Relaxed structures: Y2ZrN3

In Y2ZrN3, a fraction x of the N atoms was replaced by C. Every composition used one cell of 12 atoms with 6 of these sites, and the atoms and the lattice relaxed.

Y2ZrN3 (C2/m), relaxed in r2SCAN (our DFT code):
{"group": "C2/m", "cell": {"a": 5.832, "b": 3.365, "c": 8.323, "beta": 90.0}, "sites": [["N", "2c", 0, 0, 0.5], ["N", "4i", 0.1666, 0.5, 0.8486], ["Y", "4i", 0.1667, 0.5, 0.3305], ["Zr", "2a", 0, 0, 0]]}

Y2ZrN3 (C2/m), relaxed in PBEsol (our DFT code):
{"group": "C2/m", "cell": {"a": 5.785, "b": 3.338, "c": 8.26, "beta": 90.0}, "sites": [["N", "2c", 0, 0, 0.5], ["N", "4i", 0.1666, 0.5, 0.8488], ["Y", "4i", 0.1667, 0.5, 0.3305], ["Zr", "2a", 0, 0, 0]]}

Y2ZrN3 (C2/m), relaxed in BEEF-vdW (VASP):
{"group": "C2/m", "cell": {"a": 5.854, "b": 3.378, "c": 8.35, "beta": 90.0}, "sites": [["N", "2c", 0, 0, 0.5], ["N", "4i", 0.1666, 0.5, 0.8481], ["Y", "4i", 0.1667, 0.5, 0.3304], ["Zr", "2a", 0, 0, 0]]}

Y2ZrN3 (C2/m), relaxed in HSE06 (our DFT code):
{"group": "C2/m", "cell": {"a": 5.808, "b": 3.351, "c": 8.293, "beta": 90.0}, "sites": [["N", "2c", 0, 0, 0.5], ["N", "4i", 0.1665, 0.5, 0.8488], ["Y", "4i", 0.1667, 0.5, 0.3304], ["Zr", "2a", 0, 0, 0]]}

Y4Zr2CN5 (C2/m), relaxed in PBEsol (our DFT code):
{"group": "C2/m", "cell": {"a": 17.641, "b": 3.362, "c": 5.819, "beta": 109.24}, "sites": [["C", "2d", 0, 0.5, 0.5], ["N", "2a", 0, 0, 0], ["N", "4i", 0.1766, 0, 0.8459], ["N", "4i", 0.1776, 0.5, 0.3417], ["Y", "4i", 0.0833, 0.5, 0.918], ["Y", "4i", 0.0845, 0, 0.4163], ["Zr", "4i", 0.25, 0.5, 0.7512]]}

Y4Zr2CN5 (C2/m), relaxed in BEEF-vdW (VASP):
{"group": "C2/m", "cell": {"a": 17.844, "b": 3.401, "c": 5.886, "beta": 109.24}, "sites": [["C", "2a", 0, 0, 0], ["N", "2d", 0, 0.5, 0.5], ["N", "4i", 0.1766, 0.5, 0.3463], ["N", "4i", 0.1777, 0, 0.8415], ["Y", "4i", 0.083, 0, 0.4167], ["Y", "4i", 0.084, 0.5, 0.9166], ["Zr", "4i", 0.2498, 0.5, 0.7487]]}

Y4Zr2CN5 (C2/m), relaxed in HSE06 (our DFT code):
{"group": "C2/m", "cell": {"a": 17.742, "b": 3.378, "c": 5.843, "beta": 109.21}, "sites": [["C", "2d", 0, 0.5, 0.5], ["N", "2a", 0, 0, 0], ["N", "4i", 0.1772, 0, 0.847], ["N", "4i", 0.1784, 0.5, 0.3422], ["Y", "4i", 0.0829, 0.5, 0.9168], ["Y", "4i", 0.0837, 0, 0.4163], ["Zr", "4i", 0.25, 0, 0.2489]]}

Y2ZrC2N (C2/m), relaxed in PBEsol (our DFT code):
{"group": "C2/m", "cell": {"a": 18.06, "b": 3.397, "c": 5.885, "beta": 108.9}, "sites": [["C", "4i", 0.0735, 0, 0.4054], ["C", "4i", 0.249, 0, 0.2468], ["N", "4i", 0.0738, 0.5, 0.9098], ["Y", "4i", 0.1612, 0, 0.8311], ["Y", "4i", 0.1631, 0.5, 0.3256], ["Zr", "2a", 0, 0, 0], ["Zr", "2d", 0, 0.5, 0.5]]}

Y2ZrC2N (C2/m), relaxed in BEEF-vdW (VASP):
{"group": "C2/m", "cell": {"a": 18.251, "b": 3.437, "c": 5.953, "beta": 108.91}, "sites": [["C", "4i", 0.0734, 0, 0.4052], ["C", "4i", 0.249, 0, 0.2468], ["N", "4i", 0.0738, 0.5, 0.91], ["Y", "4i", 0.1617, 0, 0.831], ["Y", "4i", 0.1634, 0.5, 0.3263], ["Zr", "2a", 0, 0, 0], ["Zr", "2d", 0, 0.5, 0.5]]}

Y2ZrC2N (C2/m), relaxed in HSE06 (our DFT code):
{"group": "C2/m", "cell": {"a": 18.211, "b": 3.418, "c": 5.912, "beta": 108.71}, "sites": [["C", "4i", 0.0728, 0, 0.4044], ["C", "4i", 0.2487, 0, 0.246], ["N", "4i", 0.0732, 0.5, 0.9096], ["Y", "4i", 0.1612, 0, 0.8301], ["Y", "4i", 0.1629, 0.5, 0.3253], ["Zr", "2a", 0, 0, 0], ["Zr", "2d", 0, 0.5, 0.5]]}

Y4Zr2C5N (Cm), relaxed in PBEsol (our DFT code):
{"group": "Cm", "cell": {"a": 18.113, "b": 3.423, "c": 5.926, "beta": 109.1}, "sites": [["C", "2a", 0.0728, 0.5, 0.2379], ["C", "2a", 0.073, 0, 0.7403], ["C", "2a", 0.2495, 0, 0.2496], ["C", "2a", 0.2512, 0.5, 0.751], ["C", "2a", 0.4256, 0.5, 0.2592], ["N", "2a", 0.424, 0, 0.7565], ["Y", "2a", 0.1627, 0, 0.4949], ["Y", "2a", 0.1642, 0.5, 0.9991], ["Y", "2a", 0.338, 0, 0.0008], ["Y", "2a", 0.3393, 0.5, 0.5091], ["Zr", "2a", 0.4997, 0.5, 0.999], ["Zr", "2a", 0.5, 0, 0.5026]]}

Y4Zr2C5N (Cm), relaxed in BEEF-vdW (VASP):
{"group": "Cm", "cell": {"a": 18.307, "b": 3.462, "c": 5.994, "beta": 109.1}, "sites": [["C", "2a", 0.0726, 0.5, 0.2374], ["C", "2a", 0.0729, 0, 0.7402], ["C", "2a", 0.2495, 0, 0.2496], ["C", "2a", 0.2514, 0.5, 0.7512], ["C", "2a", 0.4257, 0.5, 0.2594], ["N", "2a", 0.4236, 0, 0.7558], ["Y", "2a", 0.1628, 0, 0.495], ["Y", "2a", 0.1643, 0.5, 0.9991], ["Y", "2a", 0.3378, 0, 0.0008], ["Y", "2a", 0.3391, 0.5, 0.5085], ["Zr", "2a", 0.0001, 0.5, 0.5023], ["Zr", "2a", 0.0002, 0, 0.0008]]}

Y4Zr2C5N (Cm), relaxed in HSE06 (our DFT code):
{"group": "Cm", "cell": {"a": 18.275, "b": 3.445, "c": 5.96, "beta": 109.02}, "sites": [["C", "2a", 0.0738, 0, 0.4079], ["C", "2a", 0.2479, 0, 0.2488], ["C", "2a", 0.251, 0.5, 0.7509], ["C", "2a", 0.4279, 0.5, 0.5949], ["C", "2a", 0.4281, 0, 0.0925], ["N", "2a", 0.0763, 0.5, 0.9079], ["Y", "2a", 0.16, 0, 0.8295], ["Y", "2a", 0.1616, 0.5, 0.3236], ["Y", "2a", 0.3362, 0, 0.671], ["Y", "2a", 0.3379, 0.5, 0.1699], ["Zr", "2a", 0.4996, 0.5, 0.0003], ["Zr", "2a", 0.4999, 0, 0.5027]]}

Y2ZrC3 (C2/m), relaxed in BEEF-vdW (VASP):
{"group": "C2/m", "cell": {"a": 6.035, "b": 3.489, "c": 8.661, "beta": 90.03}, "sites": [["C", "2c", 0, 0, 0.5], ["C", "4i", 0.1667, 0.5, 0.147], ["Y", "4i", 0.1665, 0.5, 0.6723], ["Zr", "2a", 0, 0, 0]]}

Y2ZrC3 (C2/m), relaxed in HSE06 (our DFT code):
{"group": "C2/m", "cell": {"a": 6.009, "b": 3.479, "c": 8.63, "beta": 90.08}, "sites": [["C", "2c", 0, 0, 0.5], ["C", "4i", 0.1666, 0.5, 0.1453], ["Y", "4i", 0.1664, 0.5, 0.6723], ["Zr", "2a", 0, 0, 0]]}
